Relaxed structures: LiScAlBiO6

A uniaxial stress strained LiScAlBiO6 along [1-100]. Positive strain is tensile. Indices refer to the conventional cell of the ordered crystal (R3). The atoms and the rest of the lattice relaxed, so that the only stress is the imposed one.

LiScAlBiO6 (R3), relaxed in r2SCAN+SOC (our DFT code):
{"group": "R3", "cell": {"a": 5.237, "c": 13.838}, "sites": [["Al", "3a", 0, 0, 0.2848], ["Bi", "3a", 0, 0, 0.4905], ["Li", "3a", 0, 0, 0.9978], ["O", "9b", 0.0221, 0.7265, 0.3765], ["O", "9b", 0.0356, 0.3371, 0.8813], ["Sc", "3a", 0, 0, 0.7752]]}

LiScAlBiO6 (R3), relaxed in AM05 (SIESTA):
{"group": "R3", "cell": {"a": 5.28, "c": 13.903}, "sites": [["Al", "3a", 0, 0, 0.2859], ["Bi", "3a", 0, 0, 0.4933], ["Li", "3a", 0, 0, 0.9974], ["O", "9b", 0.001, 0.377, 0.5484], ["O", "9b", 0.0277, 0.7279, 0.3753], ["Sc", "3a", 0, 0, 0.7739]]}

LiScAlBiO6 (R3), -3% uniaxial strain along [1-100], relaxed in r2SCAN (our DFT code):
10
Lattice="-1.4584 2.626 -4.6255 2.9433 -0.0231 -4.6469 -1.4562 -2.6686 -4.6502" pbc="T T T"
Al 0.017 -0.052 -9.949
O -1.218 -0.87 -8.676
O 1.329 -0.715 -8.684
O -0.068 1.455 -8.674
Bi 0.008 -0.041 -7.098
O 0.024 -1.971 -6.303
O -1.617 0.929 -6.284
O 1.628 0.948 -6.268
Sc 0.044 -0.008 -3.134
Li -0.015 0.019 -0.064

LiScAlBiO6 (R3), -3% uniaxial strain along [1-100], relaxed in PBEsol (our DFT code):
10
Lattice="-1.4589 2.627 -4.6269 2.9418 -0.0215 -4.6467 -1.4568 -2.6666 -4.65" pbc="T T T"
Al 0.016 -0.048 -9.947
O -1.22 -0.875 -8.679
O 1.334 -0.71 -8.687
O -0.076 1.46 -8.679
Bi 0.006 -0.039 -7.094
O 0.015 -1.979 -6.302
O -1.623 0.946 -6.284
O 1.642 0.948 -6.269
Sc 0.044 -0.007 -3.134
Li -0.015 0.018 -0.064

LiScAlBiO6 (R3), -3% uniaxial strain along [1-100], relaxed in r2SCAN+SOC (our DFT code):
10
Lattice="-1.458 2.6253 -4.6263 2.9421 -0.0227 -4.6474 -1.4559 -2.6672 -4.6508" pbc="T T T"
Al 0.017 -0.051 -9.948
O -1.218 -0.868 -8.678
O 1.328 -0.716 -8.686
O -0.067 1.455 -8.677
Bi 0.007 -0.041 -7.098
O 0.024 -1.97 -6.304
O -1.617 0.929 -6.285
O 1.628 0.948 -6.27
Sc 0.044 -0.008 -3.135
Li -0.015 0.019 -0.063

LiScAlBiO6 (R3), -3% uniaxial strain along [1-100], relaxed in AM05 (SIESTA):
10
Lattice="-1.4715 2.6506 -4.6522 2.9653 -0.0195 -4.6701 -1.4693 -2.6859 -4.6727" pbc="T T T"
Al 0.014 -0.042 -9.983
O -1.225 -0.897 -8.738
O 1.356 -0.701 -8.746
O -0.096 1.479 -8.74
Bi 0.004 -0.036 -7.096
O 0.002 -2.029 -6.33
O -1.663 0.991 -6.307
O 1.692 0.971 -6.298
Sc 0.043 -0.006 -3.17
Li -0.012 0.014 -0.064

LiScAlBiO6 (R3), -1.5% uniaxial strain along [1-100], relaxed in r2SCAN (our DFT code):
10
Lattice="-1.4846 2.6229 -4.618 2.9843 -0.011 -4.6291 -1.4841 -2.6441 -4.6302" pbc="T T T"
Al 0.01 -0.026 -9.923
O 1.336 -0.685 -8.653
O -1.228 -0.851 -8.649
O -0.084 1.473 -8.648
Bi 0.005 -0.02 -7.074
O 0.022 -1.947 -6.279
O -1.645 0.937 -6.268
O 1.644 0.962 -6.26
Sc 0.023 -0.003 -3.12
Li -0.008 0.01 -0.046

LiScAlBiO6 (R3), -1.5% uniaxial strain along [1-100], relaxed in PBEsol (our DFT code):
10
Lattice="-1.4846 2.6233 -4.6183 2.9833 -0.0101 -4.6286 -1.4842 -2.6428 -4.6295" pbc="T T T"
Al 0.009 -0.024 -9.92
O -1.229 -0.857 -8.651
O 1.341 -0.681 -8.655
O -0.091 1.478 -8.651
Bi 0.004 -0.019 -7.069
O 0.012 -1.957 -6.278
O -1.65 0.953 -6.267
O 1.658 0.961 -6.26
Sc 0.022 -0.003 -3.121
Li -0.008 0.009 -0.047

LiScAlBiO6 (R3), -1.5% uniaxial strain along [1-100], relaxed in r2SCAN+SOC (our DFT code):
10
Lattice="-1.4842 2.6221 -4.6186 2.9832 -0.0109 -4.6295 -1.4837 -2.643 -4.6307" pbc="T T T"
Al 0.009 -0.025 -9.922
O -1.229 -0.85 -8.651
O 1.335 -0.686 -8.656
O -0.083 1.473 -8.651
Bi 0.005 -0.02 -7.073
O 0.021 -1.947 -6.28
O -1.644 0.937 -6.27
O 1.643 0.962 -6.261
Sc 0.022 -0.003 -3.121
Li -0.008 0.01 -0.045

LiScAlBiO6 (R3), -1.5% uniaxial strain along [1-100], relaxed in AM05 (SIESTA):
10
Lattice="-1.4969 2.6457 -4.6423 3.0075 -0.0092 -4.6518 -1.4966 -2.6635 -4.6524" pbc="T T T"
Al 0.008 -0.021 -9.955
O -1.234 -0.88 -8.71
O 1.364 -0.672 -8.714
O -0.111 1.495 -8.711
Bi 0.003 -0.017 -7.069
O 0 -2.009 -6.304
O -1.69 0.993 -6.292
O 1.709 0.98 -6.286
Sc 0.022 -0.002 -3.156
Li -0.006 0.007 -0.049

LiScAlBiO6 (R3), +1.5% uniaxial strain along [1-100], relaxed in r2SCAN (our DFT code):
10
Lattice="-1.5416 2.6149 -4.6081 3.0633 0.0102 -4.5957 -1.5412 -2.5938 -4.5962" pbc="T T T"
Al -0.012 0.025 -9.877
O -1.254 -0.815 -8.604
O 1.344 -0.632 -8.6
O -0.12 1.506 -8.604
Bi -0.007 0.02 -7.032
O 1.666 0.991 -6.252
O 0.012 -1.897 -6.23
O -1.704 0.956 -6.243
Li -1.534 2.605 -4.626
Sc -0.024 0.002 -3.101

LiScAlBiO6 (R3), +1.5% uniaxial strain along [1-100], relaxed in PBEsol (our DFT code):
10
Lattice="-1.5407 2.6135 -4.6061 3.0632 0.0095 -4.5947 -1.5404 -2.5939 -4.5951" pbc="T T T"
Al -0.011 0.024 -9.871
O -1.253 -0.823 -8.604
O 1.351 -0.629 -8.6
O -0.125 1.509 -8.604
Bi -0.006 0.018 -7.025
O 0.002 -1.91 -6.228
O -1.708 0.968 -6.24
O 1.682 0.986 -6.249
Li -1.533 2.604 -4.627
Sc -0.024 0.002 -3.1

LiScAlBiO6 (R3), +1.5% uniaxial strain along [1-100], relaxed in r2SCAN+SOC (our DFT code):
10
Lattice="-1.5408 2.614 -4.6082 3.0625 0.0101 -4.5962 -1.5405 -2.5931 -4.5965" pbc="T T T"
Al -0.012 0.025 -9.875
O -1.254 -0.814 -8.606
O 1.344 -0.633 -8.601
O -0.118 1.506 -8.606
Bi -0.007 0.02 -7.031
O 1.667 0.99 -6.253
O 0.011 -1.897 -6.231
O -1.703 0.956 -6.243
Li -1.533 2.604 -4.625
Sc -0.024 0.002 -3.102

LiScAlBiO6 (R3), +1.5% uniaxial strain along [1-100], relaxed in AM05 (SIESTA):
10
Lattice="-1.5532 2.6339 -4.6286 3.0885 0.0083 -4.6181 -1.5526 -2.6163 -4.6189" pbc="T T T"
Al -0.01 0.02 -9.906
O -1.257 -0.849 -8.663
O 1.375 -0.621 -8.659
O -0.143 1.524 -8.661
Bi -0.005 0.017 -7.025
O -0.01 -1.966 -6.252
O -1.749 1.004 -6.267
O 1.736 1 -6.273
Li -1.547 2.626 -4.654
Sc -0.024 0.001 -3.135

LiScAlBiO6 (R3), +3% uniaxial strain along [1-100], relaxed in r2SCAN (our DFT code):
10
Lattice="-1.5727 2.6098 -4.6061 3.1008 0.02 -4.5799 -1.5714 -2.5675 -4.5826" pbc="T T T"
Al -0.027 0.05 -9.858
O -1.27 -0.798 -8.585
O 1.344 -0.608 -8.577
O -0.14 1.52 -8.585
Bi -0.017 0.039 -7.015
O 1.674 1.005 -6.252
O 0.004 -1.869 -6.205
O -1.736 0.968 -6.233
Li -1.557 2.59 -4.615
Sc -0.05 0.003 -3.096

LiScAlBiO6 (R3), +3% uniaxial strain along [1-100], relaxed in PBEsol (our DFT code):
10
Lattice="-1.5715 2.6073 -4.6027 3.1011 0.0181 -4.5785 -1.57 -2.5684 -4.5812" pbc="T T T"
Al -0.025 0.046 -9.851
O -1.268 -0.808 -8.585
O 1.352 -0.606 -8.576
O -0.144 1.522 -8.582
Bi -0.015 0.036 -7.006
O -0.005 -1.884 -6.201
O -1.74 0.977 -6.229
O 1.69 0.999 -6.247
Li -1.556 2.589 -4.615
Sc -0.05 0.002 -3.095

LiScAlBiO6 (R3), +3% uniaxial strain along [1-100], relaxed in r2SCAN+SOC (our DFT code):
10
Lattice="-1.5718 2.6088 -4.606 3.1001 0.0197 -4.5803 -1.5704 -2.5671 -4.5828" pbc="T T T"
Al -0.026 0.049 -9.856
O -1.27 -0.797 -8.587
O 1.344 -0.609 -8.578
O -0.138 1.52 -8.586
Bi -0.016 0.039 -7.013
O 1.674 1.004 -6.253
O 0.004 -1.869 -6.206
O -1.735 0.967 -6.233
Li -1.556 2.588 -4.614
Sc -0.05 0.003 -3.096

LiScAlBiO6 (R3), +3% uniaxial strain along [1-100], relaxed in AM05 (SIESTA):
10
Lattice="-1.5836 2.627 -4.6251 3.1272 0.0165 -4.6025 -1.5821 -2.5913 -4.6054" pbc="T T T"
Al -0.022 0.041 -9.885
O -1.272 -0.834 -8.644
O 1.377 -0.598 -8.637
O -0.161 1.537 -8.64
Bi -0.012 0.034 -7.007
O -1.781 1.011 -6.257
O 1.747 1.01 -6.271
O -0.016 -1.941 -6.226
Li -1.574 2.611 -4.644
Sc -0.05 0.001 -3.13

LiScAlBiO6 (R3), +3% uniaxial strain along [1-100], other dimensions held, relaxed in r2SCAN (our DFT code):
10
Lattice="-1.5576 2.6193 -4.6121 3.1152 0 -4.6121 -1.5576 -2.6193 -4.6121" pbc="T T T"
Al 0.005 0.001 -9.908
O -1.238 -0.85 -8.625
O 1.373 -0.637 -8.621
O -0.128 1.491 -8.623
Bi 0.005 0.006 -7.054
O 0.03 -1.919 -6.255
O -1.716 0.937 -6.263
O 1.692 0.987 -6.28
Li -1.55 2.611 -4.606
Sc -0.029 -0.007 -3.105

LiScAlBiO6 (R3), +3% uniaxial strain along [1-100], other dimensions held, relaxed in PBEsol (our DFT code):
10
Lattice="-1.5573 2.6187 -4.6113 3.1145 0 -4.6113 -1.5573 -2.6187 -4.6113" pbc="T T T"
Al 0.004 0.001 -9.904
O -1.237 -0.858 -8.627
O 1.379 -0.632 -8.622
O -0.135 1.495 -8.623
Bi 0.005 0.005 -7.048
O 0.019 -1.931 -6.253
O -1.721 0.951 -6.261
O 1.706 0.984 -6.277
Li -1.55 2.61 -4.61
Sc -0.029 -0.007 -3.105

LiScAlBiO6 (R3), +3% uniaxial strain along [1-100], other dimensions held, relaxed in r2SCAN+SOC (our DFT code):
10
Lattice="-1.5571 2.6184 -4.6125 3.1141 0 -4.6125 -1.5571 -2.6184 -4.6125" pbc="T T T"
Al 0.004 0 -9.907
O -1.238 -0.849 -8.628
O 1.372 -0.637 -8.623
O -0.127 1.491 -8.625
Bi 0.005 0.006 -7.053
O 0.029 -1.918 -6.257
O -1.716 0.938 -6.264
O 1.692 0.986 -6.281
Li -1.55 2.609 -4.605
Sc -0.028 -0.007 -3.106

LiScAlBiO6 (R3), +3% uniaxial strain along [1-100], other dimensions held, relaxed in AM05 (SIESTA):
10
Lattice="-1.57 2.6402 -4.6344 3.1401 0 -4.6344 -1.57 -2.6402 -4.6344" pbc="T T T"
Al 0.005 0.001 -9.937
O -1.241 -0.882 -8.685
O 1.404 -0.621 -8.68
O -0.154 1.512 -8.681
Bi 0.006 0.005 -7.048
O 0.005 -1.986 -6.275
O -1.762 0.99 -6.286
O 1.762 0.998 -6.3
Li -1.566 2.631 -4.646
Sc -0.028 -0.007 -3.14
